Relaxed structures: Pb7S3SeTe3

Biaxial strain was applied to Pb7S3SeTe3 in the (10-10) plane. Positive strain is tensile. The atoms and the rest of the lattice relaxed, so that the only stress is the imposed one.

Pb7S3SeTe3 (R3m), relaxed in PBEsol (Quantum ESPRESSO):
{"group": "R3m", "cell": {"a": 4.352, "c": 74.516}, "sites": [["Pb", "3a", 0, 0, 0.1453], ["Pb", "3a", 0, 0, 0.2781], ["Pb", "3a", 0, 0, 0.4357], ["Pb", "3a", 0, 0, 0.5685], ["Pb", "3a", 0, 0, 0.7165], ["Pb", "3a", 0, 0, 0.8587], ["Pb", "3a", 0, 0, 0.9973], ["S", "3a", 0, 0, 0.2136], ["S", "3a", 0, 0, 0.7902], ["S", "3a", 0, 0, 0.9236], ["Se", "3a", 0, 0, 0.5019], ["Te", "3a", 0, 0, 0.0759], ["Te", "3a", 0, 0, 0.3569], ["Te", "3a", 0, 0, 0.6378]]}

Pb7S3SeTe3 (R3m), -1.5% biaxial strain in the (10-10) plane, relaxed in r2SCAN (VASP):
{"group": "Cm", "cell": {"a": 7.753, "b": 4.349, "c": 24.979, "beta": 96.6}, "sites": [["Pb", "2a", 0.0009, 0, 0.008], ["Pb", "2a", 0.0688, 0.5, 0.6929], ["Pb", "2a", 0.143, 0, 0.424], ["Pb", "2a", 0.2167, 0.5, 0.1657], ["Pb", "2a", 0.2848, 0, 0.8506], ["Pb", "2a", 0.3563, 0.5, 0.5641], ["Pb", "2a", 0.4289, 0, 0.2946], ["S", "2a", 0.0753, 0, 0.2295], ["S", "2a", 0.211, 0, 0.6292], ["S", "2a", 0.2864, 0.5, 0.3593], ["Se", "2a", 0.4988, 0, 0.4943], ["Te", "2a", 0.143, 0.5, 0.9293], ["Te", "2a", 0.3605, 0, 0.0865], ["Te", "2a", 0.4256, 0.5, 0.7721]]}

Pb7S3SeTe3 (R3m), -1.5% biaxial strain in the (10-10) plane, relaxed in PBEsol (Quantum ESPRESSO):
{"group": "Cm", "cell": {"a": 7.646, "b": 4.287, "c": 24.631, "beta": 96.67}, "sites": [["Pb", "2a", 0.0016, 0, 0.0082], ["Pb", "2a", 0.0671, 0.5, 0.6923], ["Pb", "2a", 0.1424, 0, 0.4238], ["Pb", "2a", 0.2186, 0.5, 0.1663], ["Pb", "2a", 0.2843, 0, 0.8504], ["Pb", "2a", 0.3556, 0.5, 0.5641], ["Pb", "2a", 0.4301, 0, 0.2947], ["S", "2a", 0.0754, 0, 0.2295], ["S", "2a", 0.2108, 0, 0.6292], ["S", "2a", 0.2863, 0.5, 0.3591], ["Se", "2a", 0.4987, 0, 0.4943], ["Te", "2a", 0.143, 0.5, 0.9293], ["Te", "2a", 0.3609, 0, 0.0868], ["Te", "2a", 0.4251, 0.5, 0.7719]]}

Pb7S3SeTe3 (R3m), -3% biaxial strain in the (10-10) plane, relaxed in r2SCAN (VASP):
{"group": "Cm", "cell": {"a": 7.866, "b": 4.283, "c": 24.639, "beta": 97.45}, "sites": [["Pb", "2a", 0.0011, 0, 0.9919], ["Pb", "2a", 0.0751, 0.5, 0.7053], ["Pb", "2a", 0.1411, 0, 0.436], ["Pb", "2a", 0.2136, 0.5, 0.1495], ["Pb", "2a", 0.2895, 0, 0.8339], ["Pb", "2a", 0.3553, 0.5, 0.5761], ["Pb", "2a", 0.4259, 0, 0.3075], ["S", "2a", 0.2135, 0, 0.6407], ["S", "2a", 0.288, 0.5, 0.3711], ["S", "2a", 0.4254, 0.5, 0.7702], ["Se", "2a", 0.0004, 0.5, 0.5058], ["Te", "2a", 0.0728, 0, 0.2281], ["Te", "2a", 0.1412, 0.5, 0.9133], ["Te", "2a", 0.357, 0, 0.0707]]}

Pb7S3SeTe3 (R3m), -3% biaxial strain in the (10-10) plane, relaxed in PBEsol (Quantum ESPRESSO):
{"group": "Cm", "cell": {"a": 7.761, "b": 4.221, "c": 24.302, "beta": 97.63}, "sites": [["Pb", "2a", 0.0711, 0.5, 0.705], ["Pb", "2a", 0.1436, 0, 0.4361], ["Pb", "2a", 0.2149, 0.5, 0.1498], ["Pb", "2a", 0.2843, 0, 0.8331], ["Pb", "2a", 0.3565, 0.5, 0.5763], ["Pb", "2a", 0.4304, 0, 0.3082], ["Pb", "2a", 0.4994, 0.5, 0.9916], ["S", "2a", 0.2137, 0, 0.6408], ["S", "2a", 0.2885, 0.5, 0.3712], ["S", "2a", 0.4254, 0.5, 0.7701], ["Se", "2a", 0.0009, 0.5, 0.5059], ["Te", "2a", 0.074, 0, 0.2285], ["Te", "2a", 0.1401, 0.5, 0.9128], ["Te", "2a", 0.3571, 0, 0.0707]]}

Pb7S3SeTe3 (R3m), -4.5% biaxial strain in the (10-10) plane, relaxed in r2SCAN (VASP):
{"group": "Cm", "cell": {"a": 8.128, "b": 4.216, "c": 24.313, "beta": 98.5}, "sites": [["Pb", "2a", 0.068, 0.5, 0.6927], ["Pb", "2a", 0.1206, 0, 0.4236], ["Pb", "2a", 0.1961, 0.5, 0.1655], ["Pb", "2a", 0.285, 0, 0.8506], ["Pb", "2a", 0.3385, 0.5, 0.5642], ["Pb", "2a", 0.4001, 0, 0.2938], ["Pb", "2a", 0.4942, 0.5, 0.0078], ["S", "2a", 0.0847, 0, 0.2296], ["S", "2a", 0.2347, 0, 0.6302], ["S", "2a", 0.302, 0.5, 0.36], ["Se", "2a", 0.0146, 0.5, 0.495], ["Te", "2a", 0.1541, 0.5, 0.929], ["Te", "2a", 0.3651, 0, 0.086], ["Te", "2a", 0.4422, 0.5, 0.772]]}

Pb7S3SeTe3 (R3m), -4.5% biaxial strain in the (10-10) plane, relaxed in PBEsol (Quantum ESPRESSO):
{"group": "Cm", "cell": {"a": 7.88, "b": 4.156, "c": 23.975, "beta": 98.59}, "sites": [["Pb", "2a", 0.072, 0.5, 0.6913], ["Pb", "2a", 0.1446, 0, 0.4235], ["Pb", "2a", 0.2128, 0.5, 0.1674], ["Pb", "2a", 0.2858, 0, 0.8501], ["Pb", "2a", 0.3572, 0.5, 0.5638], ["Pb", "2a", 0.4276, 0, 0.2951], ["Pb", "2a", 0.4995, 0.5, 0.0086], ["S", "2a", 0.0738, 0, 0.2303], ["S", "2a", 0.2122, 0, 0.6285], ["S", "2a", 0.2863, 0.5, 0.3592], ["Se", "2a", 0.4996, 0, 0.494], ["Te", "2a", 0.1428, 0.5, 0.9294], ["Te", "2a", 0.3589, 0, 0.0875], ["Te", "2a", 0.4268, 0.5, 0.7712]]}

Pb7S3SeTe3 (R3m), -4.5% biaxial strain in the (10-10) plane, other dimensions held, relaxed in r2SCAN (VASP):
{"group": "Cm", "cell": {"a": 7.647, "b": 4.216, "c": 24.193, "beta": 96.05}, "sites": [["Pb", "2a", 0.0706, 0.5, 0.705], ["Pb", "2a", 0.1441, 0, 0.4362], ["Pb", "2a", 0.215, 0.5, 0.1497], ["Pb", "2a", 0.2839, 0, 0.8332], ["Pb", "2a", 0.3569, 0.5, 0.5762], ["Pb", "2a", 0.4305, 0, 0.3081], ["Pb", "2a", 0.4992, 0.5, 0.9916], ["S", "2a", 0.2139, 0, 0.6408], ["S", "2a", 0.2882, 0.5, 0.3713], ["S", "2a", 0.4258, 0.5, 0.7699], ["Se", "2a", 0.0009, 0.5, 0.5059], ["Te", "2a", 0.0738, 0, 0.2285], ["Te", "2a", 0.1403, 0.5, 0.9128], ["Te", "2a", 0.357, 0, 0.0707]]}

Pb7S3SeTe3 (R3m), -4.5% biaxial strain in the (10-10) plane, other dimensions held, relaxed in PBEsol (Quantum ESPRESSO):
{"group": "Cm", "cell": {"a": 7.538, "b": 4.156, "c": 23.853, "beta": 96.05}, "sites": [["Pb", "2a", 0.0699, 0.5, 0.7048], ["Pb", "2a", 0.1444, 0, 0.4363], ["Pb", "2a", 0.2154, 0.5, 0.1499], ["Pb", "2a", 0.2822, 0, 0.8325], ["Pb", "2a", 0.3574, 0.5, 0.5765], ["Pb", "2a", 0.4321, 0, 0.3088], ["Pb", "2a", 0.4987, 0.5, 0.9913], ["S", "2a", 0.2138, 0, 0.6408], ["S", "2a", 0.2886, 0.5, 0.3715], ["S", "2a", 0.4254, 0.5, 0.7696], ["Se", "2a", 0.001, 0.5, 0.5061], ["Te", "2a", 0.0743, 0, 0.229], ["Te", "2a", 0.1397, 0.5, 0.9123], ["Te", "2a", 0.357, 0, 0.0706]]}
